Relaxed structures from a DFT study of interstitial W in ZrO2 (P21/c)

They can include metastable forms and reference structures, such as a clean host or a free molecule. Learned potentials proposed many of the starting structures, and made any amorphous part.

A periodic cell (O96WZr48, charge +3, atomic moments summing to 0.9 μB), relaxed in r2SCAN:
145
Lattice="-4.2916 10.4506 -5.2504 -4.2916 -10.4506 -5.2504 -6.8758 0 10.5295" pbc="T T T"
Zr -7.676 0.224 -8.959
O -8.771 -1.337 -7.761
O -6.909 -4.376 -7.048
O -6.927 0.888 -7.044
Zr -10.339 -0.199 -6.79
Zr -8.058 -2.809 -6.355
Zr -8.12 2.395 -6.337
O -6.342 -1.738 -6.073
O -6.412 3.492 -6.027
O -4.519 -9.173 -5.366
O -4.514 -3.95 -5.372
O -9.692 1.261 -5.364
O -4.534 1.281 -5.347
O -4.53 6.502 -5.327
O -9.192 -1.265 -5.139
O -7.341 -3.46 -4.422
O -7.369 1.751 -4.413
O -7.352 6.98 -4.419
Zr -10.741 -2.381 -4.164
Zr -5.613 -7.606 -4.142
Zr -5.605 -2.393 -4.146
Zr -5.631 2.83 -4.127
Zr -5.621 8.064 -4.141
Zr -3.331 5.446 -3.751
Zr -8.529 5.476 -3.755
Zr -8.521 -4.99 -3.739
Zr -3.393 -5.007 -3.723
Zr -8.517 0.21 -3.734
Zr -3.402 0.239 -3.733
O -6.802 -6.08 -3.453
O -6.785 -0.856 -3.456
O -12 -0.934 -3.422
O -6.77 4.398 -3.422
O -4.959 -9.097 -2.736
O -10.122 -3.866 -2.738
O -4.969 -3.874 -2.739
O -4.963 1.35 -2.724
O -10.105 1.439 -2.736
O -4.909 6.574 -2.74
O -4.488 -6.558 -2.482
O -9.641 -1.317 -2.513
O -4.463 -1.334 -2.519
O -4.401 3.867 -2.528
O -9.358 4.158 -2.099
O -7.806 -4.37 -1.806
O -2.679 -4.355 -1.786
O -7.781 0.826 -1.806
O -12.924 0.904 -1.825
O -2.637 0.866 -1.815
O -7.665 6.232 -1.808
Zr -5.855 5.047 -1.593
Zr -6.065 -5.426 -1.519
Zr -11.243 -0.255 -1.515
Zr -6.027 -0.225 -1.526
Zr -8.957 -2.814 -1.1
Zr -3.822 -2.806 -1.102
Zr -9 2.226 -1.073
Zr -3.78 2.395 -1.098
O -7.26 -6.981 -0.853
O -7.225 3.472 -0.852
O -12.413 -1.711 -0.764
O -7.225 -1.749 -0.831
O -2.069 -1.741 -0.819
O -12.366 3.482 -0.761
O -2.045 3.474 -0.835
O -7.255 8.771 -0.788
W -8.442 5.049 -0.35
O -10.542 -3.968 -0.102
O -5.381 -3.953 -0.117
O -10.568 1.208 -0.086
O -5.394 1.289 -0.107
O -10.331 6.328 -0.099
O -5.338 6.517 -0.125
O -10.038 -6.484 0.105
O -10.056 -1.299 0.127
O -4.907 -1.258 0.111
O -4.895 3.96 0.094
O -4.946 -6.501 0.205
O -9.991 3.83 0.258
O -8.111 6.803 0.71
O -8.241 -8.737 0.773
O -8.198 -3.507 0.808
O -13.377 1.744 0.844
O -8.186 1.692 0.807
O -3.053 1.754 0.815
O -13.375 -3.436 0.87
Zr -6.557 -7.687 1.01
Zr -11.633 -2.379 1.143
Zr -6.489 -2.383 1.098
Zr -6.445 2.788 1.093
Zr -11.684 2.809 1.172
Zr -9.391 -5 1.519
Zr -9.418 0.195 1.55
Zr -4.231 0.23 1.517
O -7.742 4.421 1.554
O -7.552 -6.103 1.846
O -7.694 -0.89 1.827
O -2.519 -0.872 1.811
O -12.81 -0.848 1.845
O -12.82 4.366 1.865
Zr -9.598 5.451 1.857
O -10.943 -3.877 2.522
O -5.769 -3.815 2.516
O -5.833 1.357 2.507
O -10.971 1.36 2.551
O -11.09 6.676 2.625
O -5.356 -1.271 2.727
O -5.423 3.891 2.705
O -10.442 -6.562 2.75
O -10.493 -1.334 2.764
O -10.571 3.893 2.86
O -8.634 -4.326 3.431
O -3.498 0.891 3.425
O -8.666 0.87 3.462
O -8.64 6.152 3.531
Zr -12.042 -5.44 3.748
Zr -7.01 -5.44 3.747
Zr -6.956 -0.2 3.729
Zr -6.88 5.06 3.75
Zr -12.064 -0.198 3.762
Zr -12.154 5.023 3.841
Zr -4.7 -2.667 4.118
Zr -4.718 2.385 4.115
Zr -9.838 -8.054 4.165
Zr -9.846 -2.812 4.172
Zr -9.83 2.4 4.203
Zr -9.876 7.695 4.236
O -8.077 3.505 4.373
O -8.074 -1.768 4.452
O -6.268 1.256 5.141
O -10.904 -6.49 5.396
O -10.896 -1.259 5.387
O -5.775 -1.303 5.386
O -10.941 3.96 5.418
O -10.929 9.199 5.405
O -9.048 -3.511 6.076
O -9.068 1.767 6.093
Zr -7.403 -2.34 6.403
Zr -7.322 2.837 6.356
Zr -5.13 0.208 6.801
O -8.467 4.385 7.045
O -8.529 -0.85 7.077
O -6.689 1.363 7.78
O -6.206 -1.294 8.025
Zr -7.785 -0.19 9.021

A periodic cell (O96WZr48, charge +5, atomic moments summing to 0.9 μB), relaxed in r2SCAN:
145
Lattice="-4.2916 10.4506 -5.2504 -4.2916 -10.4506 -5.2504 -6.8758 0 10.5295" pbc="T T T"
Zr -7.683 0.211 -8.957
O -8.761 -1.344 -7.768
O -6.916 0.88 -7.064
O -6.928 -4.366 -7.043
Zr -10.339 -0.22 -6.797
Zr -8.128 -2.844 -6.358
Zr -8.102 2.386 -6.351
O -6.394 -1.748 -6.068
O -6.379 3.493 -6.115
O -4.492 6.508 -5.464
O -4.526 -9.171 -5.359
O -9.675 1.248 -5.376
O -4.533 1.256 -5.361
O -4.55 -3.939 -5.319
O -9.215 -1.279 -5.135
O -7.3 6.957 -4.484
O -7.405 -3.471 -4.414
O -7.364 1.747 -4.44
Zr -5.688 -2.383 -4.158
Zr -5.605 2.803 -4.155
Zr -5.598 8.065 -4.159
Zr -5.687 -7.646 -4.143
Zr -10.763 -2.397 -4.131
Zr -8.416 5.429 -3.838
Zr -8.569 -5.012 -3.719
Zr -8.529 0.189 -3.743
Zr -3.416 0.224 -3.719
Zr -3.374 5.426 -3.726
Zr -3.71 -5.041 -3.609
O -6.752 4.347 -3.468
O -6.809 -6.062 -3.446
O -11.977 -0.901 -3.39
O -6.802 -0.855 -3.436
O -4.95 6.561 -2.767
O -4.959 -9.106 -2.735
O -10.174 -3.892 -2.719
O -5.085 -3.853 -2.701
O -10.107 1.293 -2.74
O -4.971 1.334 -2.733
O -9.513 3.767 -2.6
O -4.533 -6.57 -2.496
O -9.627 -1.365 -2.501
O -4.472 -1.356 -2.53
O -4.463 3.871 -2.512
O -2.68 -4.374 -1.874
O -7.866 -4.387 -1.755
O -7.773 0.845 -1.801
O -2.647 0.857 -1.797
O -12.891 0.959 -1.787
O -7.793 6.077 -1.846
Zr -6.144 -5.445 -1.473
Zr -11.179 -0.203 -1.525
Zr -6.027 -0.243 -1.518
Zr -6.035 5.003 -1.528
Zr -8.886 7.652 -1.152
Zr -8.998 -2.831 -1.075
Zr -3.809 -2.815 -1.11
Zr -8.875 2.322 -1.118
Zr -3.829 2.392 -1.107
O -7.245 -7.025 -0.836
O -7.251 -1.765 -0.807
O -2.07 -1.744 -0.827
O -7.269 3.523 -0.783
O -2.083 3.457 -0.824
O -7.224 8.702 -0.817
O -12.352 -1.71 -0.747
O -10.574 -3.964 -0.071
O -5.37 -3.961 -0.132
O -10.537 1.329 -0.103
O -5.412 1.258 -0.109
O -5.421 6.487 -0.114
O -10.071 -6.492 0.129
O -4.915 -6.505 0.082
O -4.904 -1.281 0.098
O -10.045 -1.245 0.137
O -4.918 3.948 0.12
O -10.308 4.162 0.152
O -8.196 -8.748 0.798
O -13.359 1.744 0.836
O -3.094 1.737 0.826
O -8.225 1.753 0.822
O -8.266 6.973 0.785
O -13.351 -3.458 0.893
O -8.235 -3.521 0.92
Zr -6.436 -7.731 1.02
Zr -6.488 -2.396 1.067
Zr -6.447 2.8 1.11
Zr -11.607 -2.373 1.162
Zr -11.588 2.621 1.176
Zr -9.465 -5.059 1.508
Zr -4.246 0.193 1.522
Zr -9.343 0.195 1.554
Zr -9.265 5.425 1.563
O -12.89 4.336 1.726
O -7.682 -6.166 1.753
O -12.814 -0.864 1.843
O -7.657 -0.89 1.836
O -2.511 -0.893 1.799
O -7.674 4.298 1.868
O -11.233 6.288 2.082
O -5.745 -3.906 2.41
O -5.826 1.317 2.518
O -10.887 -3.885 2.579
O -10.949 1.26 2.557
O -5.346 -1.371 2.733
O -10.477 -6.578 2.774
O -10.491 -1.346 2.763
O -10.58 3.804 2.766
O -5.364 3.868 2.759
O -10.496 9.021 2.771
Zr -6.668 -5.466 3.311
O -3.504 0.841 3.439
O -8.768 6.095 3.45
O -8.62 0.884 3.457
Zr -6.903 -0.204 3.734
Zr -12.098 -5.453 3.769
O -8.592 -4.442 3.753
Zr -12.096 -0.224 3.767
Zr -12.07 4.999 3.782
Zr -6.916 4.99 3.771
Zr -4.693 2.36 4.137
Zr -9.883 -8.06 4.189
Zr -9.905 -2.749 4.166
Zr -9.823 2.38 4.193
Zr -9.746 7.7 4.285
O -8.145 -1.707 4.503
O -8.12 3.503 4.48
O -8.191 -6.731 4.589
O -6.377 -3.873 4.997
O -6.258 1.277 5.164
O -10.961 -6.483 5.412
O -10.919 -1.292 5.386
O -5.755 -1.237 5.377
O -10.932 3.959 5.393
O -10.91 9.201 5.395
W -7.868 -5.019 5.56
O -9.068 -3.61 6.057
O -9.087 1.737 6.113
Zr -7.29 -2.203 6.377
Zr -7.364 2.806 6.384
Zr -5.071 0.256 6.807
O -8.553 -0.873 7.104
O -8.502 4.37 7.092
O -6.676 1.318 7.804
Zr -7.8 -0.207 9.025

A periodic cell (O48WZr24, charge +4), relaxed in r2SCAN:
73
Lattice="6.0144 -5.2253 -5.2696 6.0144 5.2253 -5.2696 3.4302 0 10.5104" pbc="T T T"
O 8.522 0.861 -7.075
Zr 10.273 -0.208 -6.783
Zr 7.369 -2.773 -6.293
Zr 7.379 2.415 -6.341
O 9.11 -1.759 -6.089
O 10.926 1.287 -5.388
O 6.296 -1.266 -5.17
O 11.419 -1.259 -5.146
O 6.249 3.952 -5.124
O 8.119 -3.494 -4.451
O 8.087 1.762 -4.471
Zr 9.795 2.816 -4.208
Zr 4.723 -2.43 -4.134
Zr 9.825 -2.362 -4.147
Zr 4.692 2.831 -4.109
Zr 12.078 0.236 -3.776
Zr 6.898 0.239 -3.732
O 8.609 -0.854 -3.456
O 10.502 1.442 -2.768
O 5.351 -3.872 -2.738
O 5.294 1.348 -2.717
O 5.735 -1.31 -2.524
O 10.943 -1.224 -2.539
O 5.85 3.892 -2.51
O 7.655 -4.303 -1.838
O 2.453 0.834 -1.795
O 7.643 0.923 -1.849
O 12.828 0.894 -1.848
Zr 4.275 -0.172 -1.484
Zr 9.324 -0.172 -1.549
Zr 14.51 -0.201 -1.46
Zr 6.456 -2.805 -1.099
Zr 11.604 2.266 -1.135
Zr 6.457 2.419 -1.098
O 3.09 -1.737 -0.861
O 8.208 -1.724 -0.828
O 8.232 3.495 -0.784
O 4.895 1.272 -0.092
O 10.073 1.269 -0.131
O 10.528 -1.257 0.088
O 5.388 -1.253 0.184
O 7.274 -3.501 0.775
O 7.24 1.719 0.794
O 12.446 1.744 0.76
Zr 8.931 -2.342 1.073
Zr 8.904 2.833 1.122
Zr 0.906 0.218 1.53
Zr 11.29 0.234 1.492
Zr 6.04 0.264 1.541
O 12.972 -0.864 1.802
O 2.722 -0.846 1.841
O 7.823 -0.838 1.836
O 7.77 4.332 1.88
O 9.575 -3.82 2.526
O 9.694 1.393 2.495
O 4.519 1.436 2.567
O 10.213 -1.347 2.685
O 10.123 3.976 2.808
O 5.146 -1.123 3.088
O 6.931 1.035 3.444
Zr 8.819 -0.171 3.595
Zr 3.267 -0.182 3.75
Zr 5.574 2.627 4.132
O 7.429 -1.684 4.446
O 7.318 3.539 4.514
Zr 6.2 -0.137 4.969
O 9.181 1.252 5.14
O 9.192 -3.932 5.175
O 4.207 1.141 5.231
O 4.544 -1.271 5.589
O 6.345 1.67 6.132
O 6.776 -0.788 6.966
W 4.99 0.236 7.096

A periodic cell (O96WZr48, charge +6), relaxed in r2SCAN:
145
Lattice="-4.2916 10.4506 -5.2504 -4.2916 -10.4506 -5.2504 -6.8758 0 10.5295" pbc="T T T"
Zr -7.754 0.173 -9.017
O -9.159 1.348 -7.943
O -8.746 -1.35 -7.749
O -6.863 -4.24 -7.062
Zr -10.376 -0.223 -6.754
O -6.887 0.783 -6.727
Zr -8.198 2.499 -6.358
Zr -8.174 -2.833 -6.346
O -6.331 -6.931 -6.025
O -6.421 3.499 -6.011
O -6.444 -1.425 -5.933
O -4.703 1.277 -5.567
O -4.518 -3.904 -5.369
O -4.529 6.493 -5.356
O -4.556 -9.189 -5.342
O -9.703 1.295 -5.31
O -9.231 -1.25 -5.112
O -4.277 -1.09 -5.12
W -6.199 0.228 -4.966
O -7.337 -3.422 -4.44
O -7.35 1.599 -4.431
O -7.364 6.967 -4.41
Zr -5.591 -7.592 -4.117
Zr -5.539 -2.615 -4.094
Zr -10.841 -2.42 -4.137
Zr -5.557 3.038 -4.133
Zr -5.641 8.035 -4.141
Zr -8.531 -5 -3.706
Zr -3.319 -5.039 -3.716
Zr -3.245 0.183 -3.705
Zr -8.572 5.453 -3.71
Zr -3.339 5.484 -3.713
O -6.871 -0.835 -3.555
Zr -8.905 0.181 -3.589
O -6.782 -6.06 -3.447
O -11.948 -0.822 -3.444
O -6.825 4.354 -3.422
O -5.215 1.071 -3.211
O -4.921 -3.958 -2.712
O -10.104 -3.877 -2.732
O -10.253 1.383 -2.688
O -4.948 6.547 -2.716
O -4.478 -6.568 -2.508
O -4.568 -1.41 -2.513
O -9.694 -1.343 -2.482
O -4.473 3.808 -2.501
O -9.627 3.882 -2.524
O -7.835 0.851 -1.872
O -2.602 -4.356 -1.807
O -7.771 -4.333 -1.813
O -2.755 0.864 -1.824
O -7.798 6.084 -1.793
O -13.028 0.833 -1.745
Zr -6.085 -5.439 -1.507
Zr -11.306 -0.214 -1.454
Zr -6.046 -0.216 -1.48
Zr -6.077 5.024 -1.495
Zr -8.957 -2.831 -1.093
Zr -3.799 -2.841 -1.079
Zr -8.958 2.428 -1.11
Zr -8.978 7.622 -1.102
Zr -3.722 2.477 -0.99
O -7.231 -1.725 -0.868
O -7.249 -6.971 -0.819
O -12.401 -1.794 -0.816
O -2.095 -1.728 -0.799
O -7.211 3.483 -0.827
O -7.227 8.678 -0.822
O -5.348 1.29 -0.211
O -10.53 -3.978 -0.122
O -5.39 -3.965 -0.103
O -10.508 1.268 -0.127
O -10.558 6.486 -0.098
O -5.374 6.511 -0.104
O -10.082 -6.501 0.119
O -4.9 -6.514 0.109
O -10.072 -1.28 0.092
O -4.911 -1.264 0.118
O -10.052 3.948 0.101
O -4.885 3.987 0.118
O -8.272 -8.683 0.843
O -13.34 -3.53 0.794
O -8.224 -3.471 0.819
O -8.149 1.745 0.766
O -8.246 6.967 0.834
O -13.377 1.684 0.931
O -3.044 1.781 0.871
Zr -11.58 -2.531 1.014
Zr -6.555 -7.598 1.1
Zr -6.457 -2.425 1.1
Zr -11.638 2.825 1.061
Zr -6.442 2.848 1.094
Zr -9.239 0.208 1.394
Zr -9.382 -5.042 1.511
Zr -4.23 0.204 1.53
Zr -9.392 5.418 1.529
O -7.655 -6.067 1.821
O -12.841 -0.961 1.794
O -7.586 -0.865 1.773
O -2.478 -0.843 1.814
O -12.808 4.324 1.846
O -7.655 4.337 1.799
O -10.895 1.31 2.406
O -10.953 -3.934 2.515
O -5.831 -3.886 2.527
O -5.809 1.343 2.491
O -10.977 6.537 2.53
O -10.339 -1.471 2.645
O -10.484 -6.594 2.748
O -5.318 -1.349 2.745
O -10.495 3.845 2.733
O -5.316 3.893 2.732
O -10.51 9.089 2.762
Zr -11.748 -0.265 3.261
O -8.669 0.831 3.407
O -8.65 6.067 3.444
O -8.634 -4.395 3.461
O -3.499 0.858 3.467
Zr -6.88 -5.462 3.743
Zr -12.031 -5.426 3.724
Zr -6.89 -0.219 3.731
Zr -12.052 5.013 3.739
Zr -6.898 5.01 3.698
Zr -9.726 2.434 4.098
Zr -4.698 2.388 4.146
Zr -9.845 7.583 4.141
Zr -9.858 -8.054 4.179
Zr -9.717 -2.919 4.152
O -8.108 -6.991 4.448
O -8.074 3.465 4.424
O -8.116 -1.715 4.465
O -6.288 1.264 5.142
O -10.898 -6.473 5.391
O -5.771 -1.275 5.375
O -10.904 3.97 5.379
O -10.926 9.187 5.386
O -9.16 1.753 6.036
O -9.084 -3.469 6.089
Zr -7.295 -2.428 6.369
Zr -7.336 2.824 6.377
Zr -5.133 0.217 6.784
O -8.524 -0.924 7.119
O -8.546 4.322 7.115
O -6.749 1.333 7.785
Zr -7.768 -0.235 9.025

A periodic cell (O96WZr48, charge +6), relaxed in r2SCAN:
145
Lattice="-4.2916 10.4506 -5.2504 -4.2916 -10.4506 -5.2504 -6.8758 0 10.5295" pbc="T T T"
Zr -7.66 0.19 -9.001
O -8.753 -1.339 -7.793
O -6.851 0.867 -7.124
O -6.966 -4.377 -7.039
Zr -10.343 -0.229 -6.835
Zr -7.939 2.4 -6.494
Zr -8.1 -2.809 -6.361
O -6.36 -1.731 -6.094
O -6.297 3.481 -6.107
O -9.588 1.283 -5.499
O -4.522 -3.964 -5.368
O -4.516 1.268 -5.396
O -4.534 6.498 -5.361
O -4.66 -9.22 -5.327
O -9.202 -1.241 -5.157
O -7.374 1.773 -4.482
O -7.364 -3.444 -4.438
O -7.337 7.013 -4.43
Zr -5.607 -2.398 -4.187
Zr -5.594 2.828 -4.157
Zr -5.576 8.072 -4.152
Zr -5.716 -7.627 -4.096
Zr -10.758 -2.408 -4.147
Zr -8.437 0.175 -3.788
Zr -8.414 5.541 -3.75
Zr -8.547 -4.973 -3.749
Zr -3.37 -5.01 -3.73
Zr -3.403 0.224 -3.739
Zr -3.388 5.438 -3.738
O -6.801 -6.027 -3.475
O -6.782 -0.858 -3.457
O -12.006 -0.895 -3.378
O -6.834 4.315 -3.418
O -10.303 1.285 -2.946
O -4.923 -9.109 -2.769
O -4.943 -3.859 -2.76
O -10.111 -3.887 -2.714
O -4.995 1.348 -2.744
O -4.976 6.576 -2.739
O -4.486 -6.562 -2.539
O -9.611 -1.365 -2.509
O -4.495 -1.336 -2.522
O -4.481 3.884 -2.517
O -9.952 3.619 -2.429
W -11.756 2.412 -2.337
O -7.863 0.857 -1.851
O -2.644 -4.379 -1.81
O -7.76 -4.317 -1.836
O -2.698 0.828 -1.78
O -12.91 1.025 -1.799
O -7.795 6.074 -1.807
Zr -5.995 -5.306 -1.628
Zr -11.139 -0.413 -1.499
Zr -6.039 -0.215 -1.511
Zr -6.001 5.037 -1.521
Zr -8.927 -2.871 -1.072
Zr -3.795 -2.796 -1.134
Zr -3.837 2.394 -1.103
Zr -8.901 7.644 -1.074
Zr -8.819 2.412 -1.038
O -7.25 -6.9 -0.885
O -2.055 -1.785 -0.832
O -12.399 -1.748 -0.788
O -7.253 -1.712 -0.769
O -2.061 3.418 -0.842
O -7.234 3.543 -0.759
O -7.217 8.72 -0.802
O -10.784 1.544 -0.563
O -10.533 -3.934 -0.073
O -5.366 -3.907 -0.126
O -5.454 1.274 -0.1
O -5.392 6.518 -0.108
O -10.506 6.574 -0.067
O -4.775 -6.377 0.029
O -10.033 -6.489 0.137
O -10.054 -1.189 0.14
O -4.897 -1.25 0.109
O -10.148 4.029 0.146
O -4.921 3.968 0.119
Zr -6.185 -7.615 0.582
O -8.157 -3.598 0.831
O -8.327 1.738 0.833
O -13.412 1.765 0.769
O -8.184 6.96 0.834
O -13.39 -3.456 0.862
O -3.156 1.788 0.878
O -8.175 -8.609 1.148
Zr -11.659 -2.409 1.144
Zr -6.447 -2.418 1.086
Zr -6.468 2.846 1.14
Zr -11.623 2.826 1.163
Zr -9.47 -5.006 1.544
Zr -4.271 0.21 1.54
Zr -9.381 5.451 1.569
Zr -9.304 0.125 1.66
O -12.786 -0.86 1.809
O -2.518 -0.847 1.798
O -12.808 4.341 1.772
O -7.675 4.337 1.847
O -7.747 -6.395 1.944
O -7.622 -0.917 1.874
O -10.926 1.322 2.436
O -5.81 -3.961 2.517
O -10.962 -3.899 2.54
O -10.97 6.577 2.541
O -5.847 1.344 2.552
O -5.312 -1.379 2.749
O -5.338 3.872 2.741
O -10.481 9.123 2.75
O -10.519 -6.591 2.78
O -10.467 -1.377 2.763
O -10.491 3.871 2.768
O -8.638 -4.414 3.46
O -8.629 0.821 3.527
O -3.504 0.909 3.549
O -8.655 6.086 3.495
Zr -12.023 -0.237 3.736
Zr -12.037 5.037 3.743
Zr -12.13 -5.42 3.757
Zr -6.846 -5.219 3.811
Zr -6.883 -0.254 3.78
Zr -6.929 5.025 3.751
Zr -4.762 2.431 4.118
Zr -9.827 -2.837 4.192
Zr -9.81 2.409 4.177
Zr -9.856 7.612 4.181
Zr -10.179 -8.023 4.296
O -8.153 -6.998 4.334
O -8.07 -1.786 4.45
O -8.052 3.443 4.454
O -6.162 1.262 5.202
O -10.977 -6.497 5.409
O -10.902 -1.279 5.375
O -5.761 -1.27 5.382
O -10.9 3.962 5.388
O -10.91 9.188 5.361
O -9.069 -3.495 6.093
O -9.091 1.769 6.126
Zr -7.372 -2.396 6.39
Zr -7.374 2.832 6.391
Zr -5.188 0.117 6.788
O -8.532 -0.853 7.065
O -8.504 4.4 7.06
O -6.697 1.315 7.835
Zr -7.842 -0.235 8.989

A periodic cell (O48WZr24, charge +6), relaxed in r2SCAN:
73
Lattice="6.0144 -5.2253 -5.2696 6.0144 5.2253 -5.2696 3.4302 0 10.5104" pbc="T T T"
O 8.558 0.886 -7.157
Zr 10.237 -0.202 -6.807
Zr 7.409 2.399 -6.478
O 9.039 -1.71 -6.088
O 10.99 1.238 -5.365
O 6.314 -1.291 -5.19
O 11.415 -1.332 -5.215
O 6.366 4.094 -5.219
O 8.204 -3.656 -4.623
O 8.218 1.695 -4.599
Zr 9.873 -2.308 -4.228
Zr 9.942 2.564 -4.071
Zr 7.127 0.219 -3.892
Zr 12.196 0.156 -3.804
Zr 6.768 -4.873 -3.61
O 8.627 -1.027 -3.391
O 5.668 1.588 -3.024
O 10.605 1.172 -2.751
O 5.357 -3.676 -2.677
O 10.993 -1.455 -2.589
O 5.597 -0.916 -2.643
W 4.246 0.422 -2.589
O 5.86 4.023 -2.542
O 7.818 0.963 -1.985
O 7.769 -4.171 -1.923
O 12.937 0.921 -1.926
O 2.536 0.701 -1.757
Zr 14.599 -0.175 -1.595
Zr 9.432 -0.228 -1.525
Zr 6.634 2.444 -1.211
Zr 6.49 -2.753 -1.031
O 3.127 -1.736 -0.821
O 4.822 1.133 -0.815
O 8.209 3.584 -0.844
O 8.121 -1.573 -0.713
O 10.09 1.246 -0.161
O 10.61 -1.322 0.055
Zr 3.384 -0.045 0.111
O 5.309 -1.281 0.292
O 7.354 -3.573 0.688
O 7.175 1.663 0.655
O 12.435 1.711 0.751
Zr 9.035 -2.392 1.05
Zr 8.96 2.747 1.05
Zr 6.261 0.085 1.545
Zr 11.232 0.208 1.465
O 2.593 -0.932 1.769
O 12.988 -0.871 1.774
O 7.798 4.237 1.84
O 7.846 -1.014 1.922
O 4.431 1.109 1.994
O 9.639 1.316 2.433
O 9.699 -3.891 2.471
O 10.171 -1.338 2.69
O 10.124 3.881 2.656
O 4.916 -1.437 2.795
O 6.802 0.894 3.424
Zr 3.424 -0.217 3.673
Zr 8.605 -0.188 3.735
Zr 5.708 2.485 4.037
Zr 5.684 -2.865 4.133
Zr 10.722 -2.749 4.099
O 7.339 -1.651 4.48
O 7.359 3.521 4.468
O 4.255 1.288 5.037
O 9.293 1.317 5.032
O 9.194 -3.884 5.155
O 4.466 -1.307 5.337
Zr 8.282 3.06 6.233
Zr 8.087 -2.407 6.276
O 6.816 1.438 6.513
Zr 5.002 0.095 6.674
O 6.744 -0.974 7.045

A periodic cell (O96WZr48, charge +5, atomic moments summing to 0.9 μB), relaxed in r2SCAN:
145
Lattice="-4.2916 10.4506 -5.2504 -4.2916 -10.4506 -5.2504 -6.8758 0 10.5295" pbc="T T T"
Zr -7.663 0.187 -8.98
O -9.21 1.342 -7.984
O -8.728 -1.352 -7.763
O -7.003 -4.413 -7.028
O -6.967 0.814 -6.99
Zr -10.311 -0.202 -6.767
Zr -8.131 -2.834 -6.348
Zr -8.132 2.419 -6.325
O -6.332 -1.825 -6.066
O -6.362 3.445 -6.089
O -4.534 1.255 -5.352
O -4.532 6.468 -5.352
O -4.525 -9.21 -5.345
O -4.725 -4.071 -5.251
O -9.707 1.301 -5.344
O -9.204 -1.243 -5.144
O -7.457 -3.428 -4.362
O -7.374 1.779 -4.407
Zr -5.604 2.806 -4.171
Zr -5.612 -7.628 -4.136
Zr -10.773 -2.382 -4.147
Zr -5.743 -2.4 -4.058
Zr -5.606 8.059 -4.148
Zr -8.439 5.396 -3.765
Zr -3.402 -5.1 -3.671
Zr -8.567 -5.017 -3.708
Zr -3.376 0.191 -3.709
Zr -8.578 0.26 -3.727
Zr -3.425 5.427 -3.728
O -6.77 4.412 -3.505
O -6.803 -6.063 -3.438
O -11.945 -0.846 -3.429
O -6.827 -0.812 -3.449
O -10.127 -3.859 -2.714
O -4.949 -3.88 -2.696
O -4.955 1.347 -2.739
O -10.125 1.398 -2.711
O -5.008 6.578 -2.733
O -4.495 -1.345 -2.552
O -4.489 -6.573 -2.506
O -9.621 -1.328 -2.514
O -4.527 3.883 -2.512
O -9.671 3.972 -2.517
O -7.961 6.099 -1.856
O -2.616 -4.413 -1.797
O -2.641 0.837 -1.809
O -12.951 0.859 -1.763
O -7.803 0.887 -1.796
O -7.797 -4.321 -1.738
Zr -6.042 -0.126 -1.574
Zr -6.068 -5.417 -1.537
Zr -11.216 -0.212 -1.504
Zr -6.074 5.039 -1.516
Zr -3.7 -2.824 -1.189
Zr -9.004 -2.788 -1.147
Zr -8.97 2.417 -1.1
Zr -3.832 2.403 -1.11
Zr -8.969 7.689 -1.047
O -1.986 -1.797 -0.884
O -7.241 -6.92 -0.783
O -12.369 -1.776 -0.797
O -7.174 -1.733 -0.789
O -2.082 3.41 -0.826
O -7.256 3.517 -0.833
O -7.24 8.725 -0.82
O -10.509 -3.982 -0.084
O -5.363 -3.938 -0.088
O -10.546 1.285 -0.089
O -5.397 1.303 -0.105
O -10.571 6.476 -0.061
O -5.441 6.501 -0.114
O -4.718 -1.153 0.004
O -10.106 -6.526 0.112
O -4.911 -6.481 0.107
O -10.04 -1.25 0.094
O -10.066 3.941 0.123
O -4.919 3.985 0.099
O -3.113 -3.399 0.821
O -8.194 1.718 0.816
O -3.07 1.815 0.829
O -8.242 7.002 0.831
O -8.224 -8.661 0.86
O -13.373 -3.498 0.854
O -8.341 -3.388 0.949
Zr -6.093 -2.293 0.866
O -13.356 1.708 0.867
Zr -6.505 -7.583 1.122
Zr -11.644 -2.464 1.079
Zr -11.643 2.809 1.134
Zr -6.467 2.854 1.082
Zr -9.555 -5.19 1.536
Zr -9.417 0.266 1.482
Zr -4.152 0.286 1.539
Zr -9.395 5.438 1.538
O -7.725 -6.023 1.845
O -7.59 -0.932 1.787
O -2.442 -0.813 1.783
O -12.81 4.337 1.83
O -7.66 4.367 1.797
O -12.649 -0.873 1.89
O -5.804 1.377 2.536
O -10.99 6.554 2.548
O -11.084 -3.961 2.599
O -6.308 -3.563 2.641
W -8.16 -2.612 2.641
O -10.007 -1.664 2.641
O -10.94 1.254 2.551
O -10.517 -6.602 2.748
O -5.235 -1.264 2.685
O -10.487 3.828 2.744
O -5.338 3.898 2.743
O -10.484 9.085 2.748
O -8.596 0.796 3.44
O -8.729 -4.292 3.495
O -3.462 0.909 3.462
O -8.666 6.072 3.462
Zr -12.168 -5.51 3.745
Zr -6.764 -0.035 3.748
Zr -6.943 4.996 3.719
Zr -6.903 -5.49 3.802
Zr -12.174 -0.169 3.799
Zr -12.034 4.965 3.761
Zr -9.853 -8.079 4.202
Zr -9.815 2.358 4.162
Zr -4.629 2.442 4.166
Zr -9.839 7.607 4.181
O -7.974 -1.839 4.334
Zr -10.224 -2.933 4.417
O -8.095 3.435 4.424
O -8.126 -6.942 4.469
O -6.214 1.301 5.172
O -10.923 -6.528 5.389
O -10.955 -1.287 5.369
O -5.81 -1.242 5.368
O -10.905 3.924 5.378
O -10.879 9.175 5.398
O -9.145 -3.492 6.073
O -9.08 1.697 6.068
Zr -7.314 -2.436 6.431
Zr -7.4 2.784 6.369
Zr -5.085 0.23 6.815
O -8.522 -0.903 7.02
O -8.566 4.319 7.072
O -6.69 1.328 7.791
Zr -7.753 -0.208 8.991
